Relaxed structures: CuInSe2

One point defect at a time was put into CuInSe2: In vacancy; Se interstitial. The perfect cell has 32 atoms. Its lattice was held, and the atoms relaxed.

A neutral In vacancy in CuInSe2 (P-4m2), 32-atom cell, relaxed in PBEsol (VASP):
{"group": "I-42m", "cell": {"a": 11.604, "c": 11.473}, "sites": [["Cu", "16j", 0.0063, 0.2452, 0.2539], ["In", "2a", 0, 0, 0], ["In", "4c", 0, 0.5, 0], ["In", "8i", 0.2425, 0.2425, 0.4936], ["Se", "8i", 0.1142, 0.1142, 0.3668], ["Se", "8i", 0.1261, 0.1261, 0.8591], ["Se", "16j", 0.1251, 0.3729, 0.6422]]}

A neutral Se interstitial in CuInSe2 (P-4m2), 32-atom cell, relaxed in PBEsol (VASP):
33
Lattice="8.2054 0 5.7367 0 8.2054 5.7367 0 -8.2054 5.7367" pbc="T T T"
In 2.054 1.989 2.892
Se 1.983 -4.129 4.37
Se 1.989 -0.066 4.535
Se 6.217 -0.066 4.535
Se 1.988 4.043 4.535
Cu 4.103 0.043 5.602
Cu 0.036 -4.156 5.764
Cu 0.036 8.137 5.763
Se 0.062 -6.215 6.947
Se 4.103 -1.939 6.922
Se 0 -2.112 6.957
Se 4.103 1.989 6.958
Se 0 6.093 6.957
Se 4.103 -4.94 7.327
In 2.024 1.989 8.529
In 6.182 1.989 8.529
In 2.054 -2.19 8.553
In 6.151 -2.19 8.553
In 2.055 6.168 8.553
Se 1.983 -0.098 10.107
Se 6.223 -0.098 10.107
Se 6.223 4.076 10.107
Se 6.217 -4.162 10.271
Cu 4.103 -0.462 11.032
Cu 4.103 4.437 11.032
Cu 4.103 -4.272 11.336
Cu 8.169 -0.068 11.5
Cu 8.169 4.05 11.5
Se 4.103 -2.291 12.658
Se 8.143 1.99 12.684
Se 4.103 0.711 13.063
In 6.15 -2.037 14.29
In 6.151 1.989 14.366
